Crystal record: Y2Fe17C3 (R-3m)

The starting structure is Materials Project mp-1190821.

Method
VASP relaxed the atoms and the lattice in PBE, with PBE PAW potentials (C, Fe_pv, Y_sv), a 520 eV cutoff, Gaussian smearing of 0.1 eV and 4×4×4 k-points along the computed cell's own vectors. The spins are collinear and spin–orbit coupling is left out, so no moment has an orbital part. An atom's moment is the part within a sphere round it, so the atoms' moments needn't add up to the cell's. In a test, such moments on V to Ni lay typically 0.2 to 0.4 μB from measured ordered moments.

Computing times, on virtual CPUs of a shared Intel Xeon server
Method | k-points | Work | Runs | Total CPU time
PBE (VASP) | 4×4×4 | 1 cell of 22 atoms, relaxed | 2 | 70 min
A total includes any relaxation, mostly from another method's geometry, and further runs for band edges, spin states, other properties or references, whose cells and meshes can differ.

The PBE formation energy is against the pure elements, each relaxed by the same method, and has no fitted corrections. In a test on known compounds, such values lay typically 0.05 eV per atom from measured enthalpies, and over 0.18 in one case of ten. It doesn't show whether the crystal is stable against other compounds.

Structure
The crystal is trigonal, R-3m (No. 166, hexagonal axes), with a = 8.610 Å, c = 12.492 Å. These and the sites are of the conventional cell, and the computed one has 22 atoms.

Element | Site | Position | Spin moment in PBE (μB)
C | 9e | 0, 1/2, 0 | −0.13
Fe | 9d | 0, 1/2, 1/2 | 2.44
Fe | 18f | 0, 0.2839, 0 | 1.75
Fe | 18h | 0.5042, 0.0085, 0.1525 | 2.15
Fe | 6c | 0, 0, 0.0954 | 2.62
Y | 6c | 0, 0, 0.3439 | −0.27

Results
Net spin moment of the 22-atom cell: PBE gives 34.27 μB
Formation energy: PBE gives −0.085 eV/atom
Volume: PBE gives 12.15 Å³ per atom

In PBE the state given has parallel spins, and no gap or one of under 0.1 eV. Its spins started with sizes of 3 μB on Fe. The crystal was relaxed from a start with parallel spins. No other order was tried, so the true one is left open. The relaxation kept the symmetry of the atoms and their starting spins. Any distortions of under 0.02 Å were then averaged out.